Relaxed structures: Fe2Mo

A uniaxial stress strained Fe2Mo along [11-20]. Positive strain is tensile. The atoms and the rest of the lattice relaxed, so that the only stress is the imposed one.

Fe2Mo (P63/mmc), spin-polarized, relaxed in PBE (Quantum ESPRESSO) (doubtful):
{"group": "P6_3/mmc", "cell": {"a": 4.667, "c": 7.793}, "sites": [["Fe", "2a", 0, 0, 0], ["Fe", "6h", 0.1707, 0.3414, 0.75], ["Mo", "4f", "1/3", "2/3", 0.0695]]}

Fe2Mo (P63/mmc), -1% uniaxial strain along [11-20], spin-polarized, relaxed in PBE (Quantum ESPRESSO) (doubtful):
{"group": "Cmcm", "cell": {"a": 4.62, "b": 8.109, "c": 7.811}, "sites": [["Fe", "4a", 0, 0, 0], ["Fe", "4c", 0, 0.17, 0.25], ["Fe", "8g", 0.2441, 0.4143, 0.25], ["Mo", "8f", 0, 0.3335, 0.5695]]}

Fe2Mo (P63/mmc), +1% uniaxial strain along [11-20], spin-polarized, relaxed in PBE (Quantum ESPRESSO) (doubtful):
{"group": "Cmcm", "cell": {"a": 4.714, "b": 8.06, "c": 7.777}, "sites": [["Fe", "4a", 0, 0, 0], ["Fe", "4c", 0, 0.1713, 0.25], ["Fe", "8g", 0.2439, 0.4151, 0.25], ["Mo", "8f", 0, 0.3332, 0.5695]]}
